Relaxed structures: SbSBr

One point defect at a time was put into SbSBr: Sb-on-S antisite; S-on-Sb antisite. The perfect cell has 24 atoms. Its lattice was held, and the atoms relaxed.

SbSBr (Pnma), relaxed in r2SCAN+D3(BJ):
{"group": "Pnma", "cell": {"a": 8.345, "b": 3.948, "c": 9.794}, "sites": [["Br", "4c", 0.0135, 0.75, 0.3229], ["S", "4c", 0.161, 0.25, 0.0461], ["Sb", "4c", 0.1187, 0.75, 0.8668]]}

SbSBr (Pnma), relaxed in rVV10:
{"group": "Pnma", "cell": {"a": 8.344, "b": 4.016, "c": 9.858}, "sites": [["Br", "4c", 0.0121, 0.75, 0.3274], ["S", "4c", 0.164, 0.25, 0.048], ["Sb", "4c", 0.1236, 0.75, 0.867]]}

A neutral Sb-on-S antisite in SbSBr (Pnma), 24-atom cell, relaxed in r2SCAN+D3(BJ):
24
Lattice="0 0 7.8969 8.3453 0 0 0 9.7935 0" pbc="T T T"
S 2.82 4.385 0.005
Br 4.12 1.669 1.946
Br 8.194 3.226 1.946
S 5.554 5.318 1.946
Sb 3.194 6.058 1.946
Sb 7.249 8.64 1.946
Sb 1.694 9.197 1.946
S 6.96 0.509 3.928
Sb 5.195 3.565 3.93
S 2.82 4.385 3.888
Sb 0.948 1.355 3.968
Br 0.101 6.674 3.975
Br 4.328 7.981 4.022
Br 4.047 1.73 5.895
Br 8.068 3.341 5.895
S 5.482 5.314 5.895
Sb 3.161 6.207 5.895
Sb 7.351 8.461 5.895
S 1.327 9.425 5.895
Sb 0.948 1.355 7.822
Br 0.101 6.674 7.814
Br 4.328 7.981 7.767
S 6.96 0.509 7.862
Sb 5.195 3.565 7.86

A neutral Sb-on-S antisite in SbSBr (Pnma), 24-atom cell, relaxed in rVV10:
24
Lattice="0 0 8.0329 8.3439 0 0 0 9.8579 0" pbc="T T T"
Br 4.142 1.643 1.98
Br 8.199 3.274 1.98
S 5.577 5.368 1.98
Sb 3.15 6.073 1.98
Sb 7.224 8.684 1.98
Sb 1.74 9.255 1.98
S 6.936 0.534 4.01
Sb 5.245 3.591 4.003
S 2.793 4.378 3.962
Br 0.091 6.69 4.008
Sb 0.991 1.37 4.055
Br 4.311 8.063 4.094
Br 4.06 1.691 5.996
Br 8.088 3.441 5.996
S 5.489 5.379 5.996
Sb 3.092 6.226 5.996
Sb 7.286 8.551 5.996
S 1.347 9.458 5.996
Sb 0.991 1.37 7.938
Br 4.311 8.063 7.899
S 6.936 0.534 7.983
Sb 5.245 3.591 7.989
S 2.793 4.378 8.031
Br 0.091 6.69 7.984

A neutral S-on-Sb antisite in SbSBr (Pnma), 24-atom cell, spin-polarized, relaxed in r2SCAN+D3(BJ):
24
Lattice="0 0 7.8969 8.3453 0 0 0 9.7935 0" pbc="T T T"
Sb 5.159 3.563 0.031
S 2.834 4.457 0.037
Br 0.086 6.642 0.013
Br 4.333 8.111 0.002
Br 4.1 1.756 1.948
Br 8.257 3.14 1.931
S 5.555 5.365 2.012
Sb 3.241 6.222 1.998
Sb 7.435 8.516 1.991
S 1.359 9.344 2.121
Sb 0.871 1.521 3.773
S 6.95 0.453 3.963
Sb 5.213 3.617 3.997
S 2.84 4.467 3.965
Br 0.073 6.653 4.05
Br 4.287 8.109 4
Br 8.083 3.326 5.709
Sb 7.208 8.393 5.82
S 5.503 5.371 5.936
Br 4.067 1.765 5.98
Sb 3.17 6.178 5.963
S 1.25 9.336 5.989
S 0.785 0.849 7.501
S 7.142 0.484 7.821

A neutral S-on-Sb antisite in SbSBr (Pnma), 24-atom cell, spin-polarized, relaxed in rVV10:
24
Lattice="0 0 8.0329 8.3439 0 0 0 9.8579 0" pbc="T T T"
Sb 5.2 3.598 0.03
S 2.802 4.461 0.05
Br 0.089 6.643 0.009
Br 4.332 8.227 0.002
Br 8.267 3.183 1.942
Br 4.108 1.73 2.013
S 5.587 5.413 2.045
Sb 3.21 6.255 2.033
Sb 7.412 8.549 2.017
S 1.398 9.377 2.137
Sb 0.935 1.497 3.814
S 6.933 0.469 4.013
S 2.814 4.486 4.035
Sb 5.25 3.622 4.068
Br 0.067 6.66 4.116
Br 4.268 8.207 4.093
Br 8.103 3.379 5.826
Sb 7.146 8.461 5.915
Br 4.067 1.741 6.074
S 5.517 5.422 6.055
Sb 3.123 6.215 6.077
S 1.268 9.415 6.104
S 0.783 0.902 7.618
S 7.105 0.502 7.953
